Relaxed structures from a DFT study of interstitial Cr in ZnO (P63mc)

They can include metastable forms and reference structures, such as a clean host or a free molecule. Learned potentials proposed many of the starting structures, and made any amorphous part.

A periodic cell (CrO36Zn36, charge +4, atomic moments summing to 1.8 μB), relaxed in r2SCAN:
73
Lattice="9.7064 0 0 4.8532 8.406 0 0 0 10.4233" pbc="T T T"
Zn 3.196 1.859 0.051
Zn 4.82 4.724 0.068
Cr 5.214 8.183 1.066
O 9.744 1.467 1.833
O 6.466 1.87 1.947
O 3.239 1.86 2.016
O 4.859 4.673 2.022
O 8.083 4.671 1.957
O 11.352 4.662 1.962
O 9.741 7.464 1.959
O 13.178 7.517 1.951
O 6.347 7.497 2.205
Zn 4.874 0.931 2.609
Zn 3.252 3.723 2.623
Zn 6.473 3.712 2.609
Zn 9.717 3.89 2.614
Zn 8.145 6.528 2.588
Zn 11.369 6.537 2.555
Zn 7.969 0.974 2.706
Zn 1.758 1.122 2.918
Zn 4.755 6.309 2.977
O 9.735 3.703 4.526
O 11.365 6.535 4.506
O 4.853 0.947 4.566
O 8.068 0.96 4.624
O 3.236 3.724 4.583
O 6.458 3.721 4.564
O 8.095 6.53 4.554
O 1.612 0.939 4.798
O 4.841 6.527 4.874
Zn 8.086 4.629 5.124
Zn 9.746 7.484 5.121
Zn 11.345 4.679 5.194
Zn 6.539 7.439 5.245
Zn 3.321 1.904 5.286
Zn 6.435 1.885 5.266
Zn 9.643 1.904 5.274
Zn 4.857 4.545 5.282
Zn 12.859 7.531 5.262
O 8.069 4.595 7.088
O 9.756 7.516 7.087
O 6.429 1.888 7.223
O 11.336 4.662 7.158
O 3.235 1.879 7.26
O 9.657 1.874 7.264
O 4.833 4.633 7.258
O 12.899 7.514 7.25
Zn 4.773 6.506 7.417
O 6.494 7.449 7.365
Zn 1.597 1.005 7.564
Zn 8.306 6.407 7.616
Zn 4.848 0.918 7.842
Zn 8.012 0.967 7.838
Zn 6.473 3.736 7.847
Zn 9.709 3.78 7.759
Zn 11.292 6.513 7.769
Zn 3.204 3.74 7.893
Zn 6.614 7.369 9.416
O 8.22 6.454 9.626
O 9.701 3.823 9.745
O 11.238 6.5 9.746
O 4.796 0.947 9.81
O 8.054 0.968 9.84
O 6.414 3.82 9.815
O 3.242 3.737 9.859
O 1.49 0.756 10.158
Zn 9.632 2.033 10.219
O 4.891 6.841 10.219
Zn 12.674 7.517 10.323
Zn 6.39 1.939 10.406
Zn 8.057 4.682 10.411
Zn 11.33 4.669 10.419
Zn 9.664 7.498 10.414

A periodic cell (CrO36Zn36, charge +4, atomic moments summing to 3.7 μB), relaxed in r2SCAN:
73
Lattice="9.7064 0 0 4.8532 8.406 0 0 0 10.4233" pbc="T T T"
Zn 6.462 1.872 0.013
Zn 8.049 4.687 0.046
Zn 11.346 4.658 0.001
Zn 9.666 7.497 0.039
Zn 3.231 1.863 0.056
Zn 4.857 4.687 0.051
Cr 4.979 8.325 0.871
O 9.745 1.668 1.893
O 13.127 7.534 1.877
O 3.241 1.866 2.016
O 6.476 1.862 1.974
O 4.856 4.67 2.011
O 8.085 4.665 2.002
O 11.334 4.658 1.965
O 9.706 7.47 1.996
O 6.315 7.561 2.018
Zn 4.865 0.945 2.626
Zn 3.248 3.73 2.627
Zn 6.457 3.715 2.62
Zn 9.717 3.728 2.572
Zn 11.334 6.529 2.566
Zn 8.034 6.572 2.554
Zn 8.005 0.974 2.722
Zn 1.744 0.987 2.836
Zn 4.865 6.403 2.839
O 9.716 3.694 4.529
O 11.365 6.546 4.523
O 8.056 6.559 4.548
O 8.088 0.935 4.646
O 4.867 0.963 4.593
O 3.259 3.727 4.597
O 6.456 3.714 4.59
O 1.627 0.932 4.756
O 4.863 6.536 4.76
Zn 8.091 4.66 5.106
Zn 11.334 4.665 5.14
Zn 9.722 7.48 5.106
Zn 3.28 1.887 5.281
Zn 6.465 1.871 5.282
Zn 9.686 1.877 5.278
Zn 4.862 4.621 5.282
Zn 6.499 7.462 5.336
Zn 12.917 7.482 5.277
O 8.063 4.624 7.079
O 11.34 4.651 7.112
O 9.724 7.512 7.078
O 3.236 1.868 7.262
O 6.484 1.862 7.258
O 9.674 1.879 7.266
O 4.852 4.67 7.263
O 12.905 7.487 7.269
O 6.478 7.465 7.409
Zn 8.231 6.449 7.643
Zn 9.701 3.789 7.723
Zn 11.259 6.501 7.714
Zn 4.857 0.917 7.838
Zn 1.6 1.016 7.794
Zn 3.218 3.74 7.848
Zn 6.48 3.734 7.841
Zn 4.769 6.514 7.785
Zn 8.074 0.935 7.888
Zn 6.659 7.364 9.63
O 9.687 3.904 9.699
O 8.241 6.441 9.655
O 11.158 6.461 9.691
O 4.842 0.935 9.812
O 3.247 3.732 9.823
O 6.464 3.747 9.814
O 1.478 0.861 9.986
O 8.216 0.86 9.953
O 4.839 6.707 9.992
Zn 9.666 2.174 10.297
Zn 12.638 7.362 10.27

A periodic cell (CrO36Zn36, charge +6), relaxed in r2SCAN:
73
Lattice="9.7064 0 0 4.8532 8.406 0 0 0 10.4233" pbc="T T T"
Zn 6.519 1.881 0.056
Zn 4.889 4.71 0.059
Cr 14.122 8.144 1.181
O 9.641 1.422 1.89
O 3.252 1.876 1.915
O 11.325 4.659 1.937
O 9.695 7.477 1.936
O 6.075 7.631 1.893
O 6.482 1.863 2.005
O 4.857 4.677 2.006
O 8.057 4.652 1.953
O 13.03 7.506 2.209
Zn 4.84 0.936 2.583
Zn 3.232 3.721 2.58
Zn 6.453 3.723 2.616
Zn 9.7 3.872 2.589
Zn 8.18 6.478 2.575
Zn 11.218 6.479 2.603
Zn 1.777 1.022 2.718
Zn 7.938 1.26 3.007
Zn 5.061 6.241 3.006
O 4.849 0.946 4.537
O 3.248 3.725 4.536
O 9.68 3.704 4.501
O 8.044 6.528 4.492
O 11.303 6.525 4.548
O 1.659 0.957 4.612
O 6.472 3.737 4.573
O 8.101 0.957 4.86
O 4.879 6.535 4.856
Zn 11.327 4.624 5.128
Zn 9.664 7.493 5.126
Zn 8.08 4.668 5.205
Zn 12.873 7.429 5.167
Zn 3.288 1.899 5.261
Zn 6.342 1.928 5.28
Zn 9.819 1.928 5.275
Zn 4.842 4.529 5.282
Zn 6.579 7.536 5.274
O 11.335 4.592 7.086
O 9.642 7.51 7.085
O 3.281 1.89 7.208
O 6.446 1.893 7.243
O 4.866 4.631 7.244
O 8.078 4.657 7.163
Zn 8.097 1.006 7.34
O 9.761 1.88 7.256
Zn 4.924 6.507 7.345
O 6.511 7.51 7.253
O 12.918 7.454 7.348
Zn 11.098 6.406 7.612
Zn 4.85 0.912 7.838
Zn 1.693 0.973 7.82
Zn 3.219 3.734 7.838
Zn 9.699 3.775 7.776
Zn 8.117 6.505 7.779
Zn 6.493 3.744 7.887
Zn 12.816 7.395 9.351
O 11.218 6.469 9.618
O 4.968 0.941 9.799
O 1.712 0.984 9.813
O 3.305 3.824 9.8
O 9.716 3.795 9.764
O 8.153 6.51 9.765
O 6.48 3.741 9.853
Zn 9.866 2.011 10.229
O 8.325 0.673 10.328
O 4.755 6.865 10.325
Zn 6.692 7.535 10.254
Zn 3.372 1.941 10.373
Zn 8.102 4.674 10.408
Zn 11.368 4.696 10.391
Zn 9.76 7.49 10.39

A periodic cell (CrO36Zn36, charge +6, atomic moments summing to 1.9 μB), relaxed in r2SCAN:
73
Lattice="9.7064 0 0 4.8532 8.406 0 0 0 10.4233" pbc="T T T"
Zn 6.535 1.869 0.063
Zn 4.893 4.721 0.061
Cr 14.104 8.137 1.175
O 9.641 1.455 1.893
O 3.256 1.877 1.935
O 11.32 4.65 1.938
O 9.685 7.474 1.938
O 6.092 7.611 1.894
O 6.477 1.862 2.015
O 4.854 4.673 2.012
O 8.055 4.651 1.952
O 13.004 7.5 2.202
Zn 4.837 0.934 2.592
Zn 3.231 3.718 2.59
Zn 6.449 3.721 2.612
Zn 9.696 3.839 2.572
Zn 8.16 6.482 2.569
Zn 11.212 6.473 2.601
Zn 1.753 1.009 2.704
Zn 7.952 1.262 2.994
Zn 5.068 6.248 2.994
O 9.676 3.706 4.495
O 8.045 6.526 4.494
O 4.855 0.948 4.553
O 1.662 0.959 4.616
O 3.25 3.729 4.551
O 6.476 3.738 4.578
O 11.299 6.522 4.551
O 8.102 0.958 4.855
O 4.881 6.535 4.853
Zn 11.324 4.623 5.123
Zn 9.665 7.491 5.122
Zn 8.084 4.668 5.201
Zn 12.872 7.429 5.166
Zn 3.28 1.893 5.257
Zn 6.355 1.923 5.278
Zn 9.822 1.927 5.266
Zn 4.845 4.538 5.278
Zn 6.577 7.543 5.266
O 11.334 4.587 7.084
O 9.641 7.517 7.083
O 3.285 1.895 7.211
O 6.455 1.898 7.245
O 9.762 1.88 7.248
O 4.88 4.633 7.245
O 8.082 4.662 7.163
O 6.512 7.515 7.249
Zn 8.102 0.996 7.349
O 12.913 7.447 7.327
Zn 4.923 6.511 7.351
Zn 11.099 6.407 7.608
Zn 4.854 0.921 7.842
Zn 1.693 0.979 7.829
Zn 3.23 3.74 7.842
Zn 9.705 3.767 7.783
Zn 8.116 6.515 7.781
Zn 6.503 3.745 7.901
Zn 12.813 7.393 9.35
O 11.209 6.468 9.608
O 4.967 0.948 9.799
O 1.72 0.99 9.811
O 3.309 3.824 9.799
O 9.72 3.793 9.761
O 8.147 6.516 9.758
O 6.488 3.74 9.857
O 8.313 0.684 10.296
Zn 9.864 2.01 10.269
O 4.755 6.851 10.293
Zn 6.678 7.535 10.27
Zn 3.371 1.944 10.398
Zn 8.111 4.681 10.41
Zn 11.371 4.697 10.391
Zn 9.755 7.493 10.391

A periodic cell (CrO36Zn36, charge +3, atomic moments summing to 2.7 μB), relaxed in r2SCAN:
73
Lattice="9.7064 0 0 4.8532 8.406 0 0 0 10.4233" pbc="T T T"
Zn 6.459 1.874 0.007
Zn 8.049 4.688 0.043
Zn 9.665 7.499 0.036
Zn 3.229 1.865 0.055
Zn 4.858 4.685 0.05
Cr 4.986 8.324 0.876
O 9.748 1.668 1.889
O 13.13 7.534 1.874
O 3.238 1.865 2.012
O 6.477 1.86 1.967
O 4.857 4.674 2.007
O 8.089 4.664 1.997
O 11.337 4.659 1.96
O 9.707 7.47 1.992
O 6.323 7.559 2.016
Zn 4.863 0.945 2.631
Zn 3.249 3.729 2.633
Zn 6.458 3.713 2.627
Zn 9.718 3.73 2.577
Zn 11.325 6.523 2.572
Zn 8.042 6.56 2.564
Zn 8.001 0.973 2.727
Zn 1.746 0.988 2.846
Zn 4.864 6.4 2.845
O 9.722 3.697 4.525
O 11.37 6.549 4.519
O 8.06 6.562 4.546
O 8.091 0.934 4.644
O 4.867 0.963 4.589
O 3.261 3.728 4.594
O 6.458 3.715 4.587
O 1.628 0.931 4.76
O 4.869 6.538 4.759
Zn 8.092 4.659 5.107
Zn 11.339 4.668 5.143
Zn 9.727 7.485 5.109
Zn 3.288 1.891 5.285
Zn 6.467 1.875 5.283
Zn 9.688 1.883 5.279
Zn 4.868 4.62 5.287
Zn 6.507 7.462 5.34
Zn 12.922 7.484 5.28
O 8.057 4.623 7.083
O 11.339 4.65 7.116
O 9.721 7.512 7.082
O 3.23 1.865 7.267
O 6.477 1.859 7.262
O 9.667 1.877 7.269
O 4.848 4.669 7.27
O 12.903 7.485 7.271
O 6.474 7.466 7.416
Zn 8.233 6.444 7.636
Zn 9.697 3.791 7.715
Zn 11.255 6.499 7.713
Zn 4.853 0.917 7.834
Zn 1.594 1.02 7.785
Zn 3.215 3.74 7.843
Zn 6.478 3.732 7.838
Zn 4.764 6.511 7.781
Zn 8.066 0.935 7.881
Zn 6.657 7.363 9.612
O 9.689 3.905 9.698
O 8.24 6.444 9.657
O 11.158 6.461 9.695
O 4.837 0.935 9.815
O 3.248 3.731 9.824
O 6.463 3.747 9.819
O 1.475 0.859 9.988
O 8.212 0.859 9.951
O 4.84 6.708 9.993
Zn 9.659 2.175 10.295
Zn 12.636 7.362 10.268
Zn 11.346 4.657 10.422

A periodic cell (CrO36Zn36, charge +5, atomic moments summing to 0.9 μB), relaxed in r2SCAN:
73
Lattice="9.7064 0 0 4.8532 8.406 0 0 0 10.4233" pbc="T T T"
Zn 6.536 1.875 0.057
Zn 4.898 4.718 0.055
Cr 14.106 8.137 1.174
O 9.638 1.455 1.893
O 3.252 1.875 1.93
O 11.321 4.653 1.938
O 9.688 7.473 1.937
O 6.092 7.609 1.894
O 6.48 1.861 2.01
O 4.854 4.676 2.008
O 8.057 4.652 1.95
O 13.005 7.5 2.205
Zn 4.837 0.935 2.59
Zn 3.231 3.717 2.59
Zn 6.449 3.721 2.616
Zn 9.694 3.839 2.572
Zn 8.159 6.481 2.569
Zn 11.212 6.474 2.604
Zn 1.751 1.009 2.706
Zn 7.948 1.265 3
Zn 5.068 6.244 3.001
O 4.856 0.946 4.543
O 3.249 3.732 4.543
O 9.678 3.705 4.49
O 8.046 6.529 4.488
O 11.302 6.524 4.547
O 1.662 0.96 4.614
O 6.476 3.738 4.572
O 8.107 0.957 4.855
O 4.883 6.54 4.853
Zn 11.326 4.623 5.129
Zn 9.666 7.495 5.128
Zn 8.085 4.669 5.206
Zn 12.873 7.43 5.176
Zn 3.289 1.899 5.261
Zn 6.352 1.928 5.282
Zn 9.83 1.934 5.272
Zn 4.847 4.535 5.283
Zn 6.586 7.546 5.273
O 11.334 4.589 7.086
O 9.641 7.516 7.084
O 3.279 1.891 7.211
O 6.449 1.889 7.247
O 4.87 4.633 7.248
O 8.08 4.66 7.164
Zn 8.099 1.002 7.345
O 9.76 1.877 7.252
Zn 4.927 6.505 7.348
O 12.914 7.448 7.326
O 6.51 7.515 7.253
Zn 11.091 6.402 7.612
Zn 4.848 0.917 7.841
Zn 1.693 0.979 7.827
Zn 3.224 3.737 7.841
Zn 9.699 3.771 7.781
Zn 8.117 6.507 7.78
Zn 6.497 3.741 7.891
Zn 12.823 7.397 9.337
O 11.219 6.474 9.615
O 4.969 0.947 9.805
O 1.714 0.986 9.817
O 3.31 3.825 9.806
O 9.725 3.794 9.768
O 8.15 6.519 9.765
O 6.488 3.739 9.86
O 8.311 0.682 10.297
Zn 9.86 2.009 10.263
O 4.754 6.849 10.295
Zn 6.675 7.53 10.264
Zn 3.37 1.943 10.391
Zn 8.109 4.678 10.404
Zn 11.373 4.698 10.389
Zn 9.758 7.494 10.389

A periodic cell (CrO36Zn36, charge +5, atomic moments summing to 2.8 μB), relaxed in r2SCAN:
73
Lattice="9.7064 0 0 4.8532 8.406 0 0 0 10.4233" pbc="T T T"
Zn 3.2 1.86 0.06
Zn 4.824 4.735 0.072
Cr 5.22 8.182 1.094
O 9.736 1.481 1.856
O 6.46 1.875 1.948
O 3.24 1.862 2.031
O 4.854 4.672 2.027
O 8.075 4.67 1.953
O 11.346 4.661 1.961
O 9.735 7.465 1.956
O 13.162 7.511 1.964
O 6.337 7.497 2.245
Zn 4.873 0.929 2.602
Zn 3.244 3.726 2.62
Zn 6.467 3.715 2.604
Zn 9.712 3.882 2.599
Zn 8.137 6.533 2.568
Zn 11.363 6.537 2.555
Zn 7.96 0.967 2.701
Zn 1.748 1.131 2.924
Zn 4.734 6.307 2.981
O 9.728 3.703 4.521
O 8.1 6.526 4.546
O 11.355 6.527 4.514
O 4.865 0.946 4.567
O 8.06 0.952 4.626
O 3.234 3.728 4.587
O 6.461 3.72 4.566
O 1.613 0.944 4.82
O 4.832 6.519 4.886
Zn 8.086 4.633 5.122
Zn 9.74 7.481 5.12
Zn 11.337 4.672 5.194
Zn 6.533 7.429 5.203
Zn 3.332 1.906 5.271
Zn 6.437 1.883 5.265
Zn 9.623 1.906 5.262
Zn 4.855 4.539 5.278
Zn 12.844 7.523 5.263
O 8.075 4.596 7.084
O 9.761 7.51 7.087
O 3.263 1.885 7.248
O 6.448 1.887 7.223
O 11.339 4.654 7.161
O 9.661 1.876 7.253
O 4.84 4.628 7.253
O 12.903 7.508 7.253
Zn 1.615 1 7.444
Zn 4.785 6.505 7.386
O 6.502 7.448 7.354
Zn 8.297 6.414 7.626
Zn 4.864 0.913 7.846
Zn 6.478 3.737 7.847
Zn 9.711 3.776 7.767
Zn 11.297 6.509 7.774
Zn 8.03 0.958 7.852
Zn 3.211 3.735 7.901
Zn 6.609 7.415 9.405
O 8.204 6.464 9.624
O 9.694 3.821 9.743
O 11.238 6.502 9.746
O 4.8 0.949 9.807
O 8.058 0.967 9.845
O 6.413 3.822 9.806
O 3.244 3.741 9.861
O 1.496 0.756 10.223
Zn 9.645 2.029 10.231
O 4.904 6.851 10.24
Zn 12.682 7.508 10.334
Zn 6.396 1.94 10.407
Zn 8.053 4.693 10.409
Zn 11.328 4.671 10.42
Zn 9.661 7.495 10.412

A periodic cell (CrO36Zn36, charge +4, atomic moments summing to 1.8 μB), relaxed in r2SCAN:
73
Lattice="9.7064 0 0 4.8532 8.406 0 0 0 10.4233" pbc="T T T"
Zn 4.846 4.638 0.036
Zn 7.673 2.593 1.188
O 3.199 1.825 1.933
O 9.509 1.87 1.875
O 8.017 4.53 1.925
O 11.318 4.646 1.911
O 12.915 7.441 1.936
O 6.439 7.454 1.938
O 9.677 7.451 1.938
O 4.841 4.64 1.99
Zn 1.569 0.91 2.546
O 6.517 1.891 2.549
Zn 8.054 6.522 2.544
Zn 4.782 0.886 2.6
Zn 3.201 3.699 2.557
Zn 9.776 3.758 2.624
Zn 4.826 6.52 2.558
Zn 11.295 6.496 2.56
Zn 8.182 0.675 2.884
Zn 6.328 3.94 2.943
O 1.568 0.908 4.497
O 3.199 3.708 4.516
O 4.833 6.521 4.524
O 8.052 6.507 4.496
O 11.313 6.494 4.523
O 4.785 0.88 4.628
O 9.707 3.706 4.551
O 8.118 0.86 4.83
Zn 6.445 1.812 4.779
O 6.45 3.757 4.906
Zn 3.16 1.861 5.127
Zn 9.69 7.388 5.119
Zn 6.449 7.453 5.141
Zn 9.769 1.886 5.225
Zn 11.321 4.646 5.198
Zn 4.682 4.722 5.213
Zn 8.202 4.723 5.201
Zn 12.916 7.32 5.25
O 3.184 1.876 7.119
O 6.447 7.427 7.12
O 9.709 7.379 7.112
O 9.735 1.87 7.21
Zn 6.465 3.792 7.189
O 4.79 4.648 7.192
O 11.322 4.632 7.16
O 8.141 4.652 7.193
O 12.929 7.371 7.226
Zn 4.67 0.798 7.501
Zn 8.207 0.815 7.482
O 6.46 1.843 7.615
Zn 1.627 0.862 7.753
Zn 3.196 3.707 7.819
Zn 9.739 3.725 7.818
Zn 4.877 6.492 7.835
Zn 8.057 6.526 7.752
Zn 11.293 6.464 7.808
Cr 6.397 1.81 9.423
O 1.667 0.878 9.732
O 4.901 0.938 9.725
O 8.087 6.59 9.731
O 3.277 3.701 9.784
O 9.702 3.713 9.802
O 4.854 6.487 9.802
O 11.321 6.538 9.773
O 7.939 1.023 9.869
O 6.544 3.456 10.07
Zn 9.851 1.842 10.301
Zn 8.191 4.804 10.326
Zn 3.211 1.871 10.415
Zn 11.37 4.665 10.381
Zn 6.454 7.442 10.411
Zn 9.725 7.423 10.42
Zn 12.939 7.416 10.407

A periodic cell (CrO36Zn36, charge +3, atomic moments summing to 2.7 μB), relaxed in r2SCAN:
73
Lattice="9.7064 0 0 4.8532 8.406 0 0 0 10.4233" pbc="T T T"
Cr 8.105 2.812 0.809
O 6.638 1.955 1.834
O 9.572 1.958 1.848
O 3.255 1.868 1.949
O 8.113 4.492 1.85
O 12.963 7.46 1.946
O 4.873 4.665 1.957
O 11.353 4.664 1.95
O 6.486 7.457 1.951
O 9.736 7.459 1.953
Zn 1.647 0.917 2.566
Zn 4.87 0.924 2.564
Zn 3.256 3.746 2.619
Zn 4.854 6.522 2.619
Zn 8.111 6.51 2.559
Zn 11.364 6.518 2.615
Zn 8.097 0.798 2.737
Zn 6.381 3.793 2.761
Zn 9.841 3.796 2.753
O 1.612 0.956 4.508
O 4.909 0.958 4.509
O 8.113 6.497 4.509
O 8.112 0.934 4.644
O 3.264 3.764 4.576
O 4.859 6.526 4.575
O 11.374 6.525 4.572
O 6.503 3.733 4.665
O 9.731 3.736 4.659
Zn 3.26 1.884 5.122
Zn 6.492 7.472 5.113
Zn 9.741 7.47 5.104
Zn 6.491 1.859 5.276
Zn 9.739 1.862 5.266
Zn 4.865 4.684 5.268
Zn 8.12 4.684 5.279
Zn 11.372 4.683 5.267
Zn 12.97 7.451 5.268
O 3.249 1.887 7.087
O 6.462 7.447 7.08
O 9.751 7.446 7.071
O 4.901 4.645 7.248
O 11.334 4.651 7.246
O 12.963 7.486 7.247
O 6.489 1.85 7.27
O 9.73 1.853 7.254
O 8.119 4.668 7.277
Zn 1.689 0.887 7.669
Zn 4.808 0.884 7.656
Zn 8.107 6.605 7.658
Zn 8.116 0.927 7.843
Zn 3.262 3.713 7.802
Zn 6.503 3.72 7.824
Zn 9.738 3.715 7.824
Zn 4.882 6.529 7.797
Zn 11.33 6.536 7.791
O 4.708 0.827 9.644
O 8.114 6.731 9.65
O 1.803 0.827 9.652
O 3.267 3.732 9.788
O 4.87 6.529 9.784
O 11.354 6.533 9.779
O 8.112 1.105 9.954
O 6.645 3.646 9.953
O 9.596 3.644 9.951
Zn 8.139 4.98 10.134
Zn 6.212 1.698 10.16
Zn 10.025 1.699 10.236
Zn 3.261 1.89 10.411
Zn 4.88 4.671 10.421
Zn 11.363 4.672 10.415
Zn 6.466 7.442 10.414
Zn 9.763 7.451 10.418
Zn 12.968 7.473 10.409

A periodic cell (CrO36Zn36, charge +5, atomic moments summing to 0.9 μB), relaxed in r2SCAN:
73
Lattice="9.7064 0 0 4.8532 8.406 0 0 0 10.4233" pbc="T T T"
Zn 3.207 1.876 0
Zn 4.846 4.628 0.027
Zn 9.734 7.41 0.006
Zn 12.954 7.359 0.008
Zn 7.656 2.622 1.257
O 3.202 1.828 1.941
O 9.484 1.876 1.881
O 8.007 4.543 1.926
O 11.318 4.646 1.889
O 6.429 7.458 1.934
O 9.67 7.458 1.945
O 4.847 4.637 1.973
O 12.914 7.44 1.954
Zn 1.568 0.909 2.533
Zn 8.04 6.538 2.55
Zn 11.286 6.491 2.55
Zn 4.776 0.886 2.625
O 6.513 1.884 2.603
Zn 3.202 3.711 2.551
Zn 9.782 3.775 2.622
Zn 4.831 6.515 2.555
Zn 8.186 0.667 2.914
Zn 6.311 3.967 2.97
O 1.561 0.905 4.483
O 3.195 3.724 4.51
O 9.7 3.724 4.543
O 4.846 6.503 4.519
O 8.038 6.508 4.5
O 11.293 6.482 4.508
O 4.778 0.885 4.693
Zn 6.443 1.829 4.751
O 8.114 0.856 4.896
O 6.448 3.762 4.926
Zn 3.13 1.885 5.111
Zn 9.679 7.365 5.108
Zn 9.795 1.918 5.205
Zn 11.316 4.649 5.207
Zn 4.677 4.713 5.242
Zn 8.197 4.728 5.216
Zn 12.909 7.26 5.204
Zn 6.442 7.457 5.154
O 3.178 1.894 7.117
O 6.452 7.449 7.128
O 9.722 7.383 7.116
Zn 8.201 0.814 7.21
O 9.737 1.886 7.197
Zn 6.473 3.806 7.209
O 11.317 4.632 7.166
O 4.797 4.654 7.215
O 8.141 4.669 7.206
O 12.927 7.354 7.187
Zn 4.684 0.819 7.284
O 6.465 1.831 7.654
Zn 1.621 0.881 7.764
Zn 3.199 3.719 7.823
Zn 9.729 3.73 7.822
Zn 4.88 6.514 7.833
Zn 8.059 6.545 7.761
Zn 11.304 6.466 7.813
Cr 6.449 1.734 9.423
O 1.667 0.883 9.742
O 8.097 6.595 9.738
O 4.974 0.978 9.799
O 3.281 3.695 9.784
O 9.686 3.702 9.807
O 4.868 6.472 9.8
O 11.325 6.534 9.776
O 7.913 0.994 9.891
O 6.545 3.349 10.07
Zn 9.85 1.844 10.32
Zn 8.216 4.818 10.35
Zn 11.364 4.652 10.359
Zn 6.457 7.44 10.41

A periodic cell (CrO70Zn70, charge +4, atomic moments summing to 1.8 μB), relaxed in r2SCAN:
141
Lattice="9.7064 5.604 -5.2116 3.2355 11.208 5.2116 11.3242 -2.802 5.2116" pbc="T T T"
O 8.09 4.651 -3.259
O 11.305 4.649 -3.228
O 9.7 7.436 -3.246
Zn 6.494 3.745 -2.585
Zn 9.695 3.719 -2.589
Zn 8.1 6.495 -2.613
Zn 11.309 6.506 -2.598
O 9.855 9.239 -0.699
O 1.617 0.903 -0.626
O 6.472 3.715 -0.612
O 9.696 3.725 -0.619
O 12.929 3.752 -0.621
O 16.202 3.766 -0.633
O 8.073 6.544 -0.633
O 11.333 6.504 -0.626
O 14.555 6.523 -0.582
O 12.992 9.327 -0.633
O 11.299 12.131 -0.641
Zn 16.186 7.473 -0.368
Zn 8.427 10.219 -0.079
Zn 3.207 1.866 0.041
Zn 9.698 1.868 0.012
Zn 12.89 1.912 0
Zn 4.853 4.644 -0.008
Zn 14.562 4.63 -0.014
Zn 17.818 4.649 0.016
Zn 8.088 4.657 0.012
Zn 11.307 4.653 0.019
Zn 6.465 7.38 0.037
Zn 9.724 7.391 0.005
Zn 12.913 7.47 -0.021
Zn 11.417 10.279 -0.011
Zn 14.559 10.297 0.02
Zn 12.926 13.089 -0.028
Zn 6.499 1.878 0.107
O 8.028 10.306 1.942
O 12.928 13.077 1.948
O 4.838 -0.956 2
O 12.941 1.828 1.971
O 16.179 1.83 1.966
O 3.211 1.855 2.001
O 9.705 1.866 1.987
O 14.556 4.629 1.978
O 1.654 4.682 1.953
O 4.855 4.653 1.965
O 8.094 4.664 1.989
O 11.315 4.662 1.994
O 17.789 4.653 2.007
O 6.46 7.411 1.98
O 9.673 7.487 1.974
O 12.904 7.485 1.975
O 19.439 7.468 2.045
O 11.294 10.288 1.961
O 14.546 10.268 2.008
O 9.721 13.082 1.976
O 16.147 13.08 1.972
O 6.469 1.862 2.099
O 17.809 10.283 2.051
Zn 14.429 6.463 2.492
Zn 17.872 6.483 2.538
Zn 21.111 6.493 2.522
Zn 16.169 9.421 2.543
Zn 17.801 12.221 2.522
Zn 4.807 0.901 2.603
Zn 8.127 0.907 2.618
Zn 14.56 0.949 2.609
Zn 11.307 0.956 2.634
Zn 3.246 3.722 2.603
Zn 9.703 3.726 2.622
Zn 12.916 3.704 2.593
Zn 16.172 3.695 2.598
Zn 6.475 3.776 2.613
Zn 4.821 6.491 2.621
Zn 8.102 6.507 2.636
Zn 11.284 6.527 2.597
Zn 9.723 9.329 2.614
Zn 19.435 9.342 2.624
Zn 12.907 9.351 2.597
Zn 11.346 12.151 2.624
Zn 14.53 12.165 2.597
Zn 16.154 14.94 2.621
O 16.146 7.448 2.733
Zn 6.432 9.174 2.69
Zn 8.229 12.233 2.797
O 3.256 9.342 4.505
O 17.794 12.307 4.515
O 9.704 -1.889 4.586
O 8.126 0.933 4.649
O 11.328 0.918 4.605
O 14.562 0.907 4.561
O 9.702 3.733 4.61
O 12.933 3.734 4.571
O 16.172 3.737 4.576
O 6.493 3.762 4.648
O 4.838 6.537 4.582
O 8.079 6.546 4.609
O 11.322 6.529 4.573
O 14.563 6.538 4.65
O 6.456 9.344 4.586
O 12.948 9.33 4.575
O 9.693 9.351 4.565
O 11.311 12.145 4.598
O 14.562 12.12 4.576
O 21.025 12.118 4.572
O 17.72 6.623 4.712
Cr 16.099 7.424 4.696
O 16.222 9.234 4.706
O 19.326 9.281 4.678
O 8.095 12.143 4.689
Zn 17.884 10.563 5.103
Zn 11.309 -0.955 5.215
Zn 9.748 1.887 5.244
Zn 12.951 1.857 5.194
Zn 14.542 4.562 5.244
Zn 8.126 4.694 5.25
Zn 11.319 4.666 5.212
Zn 6.444 7.457 5.221
Zn 9.705 7.483 5.197
Zn 12.841 7.508 5.249
Zn 11.309 10.281 5.209
Zn 14.48 10.312 5.25
Zn 21.058 10.286 5.23
Zn 22.669 13.048 5.191
Zn 19.477 13.134 5.207
Zn 4.835 10.248 5.251
Zn 8.082 10.245 5.253
Zn 17.834 8.415 6.278
O 16.204 7.485 6.888
O 17.792 10.196 7.143
O 11.317 4.658 7.2
O 14.57 4.676 7.185
O 9.741 7.486 7.167
O 12.955 7.474 7.188
O 11.314 10.277 7.18
O 14.508 10.288 7.192
Zn 12.944 3.734 7.808
Zn 11.33 6.529 7.809
Zn 14.573 6.542 7.755
Zn 9.704 9.345 7.815
Zn 12.892 9.331 7.837
Zn 16.023 9.38 7.901
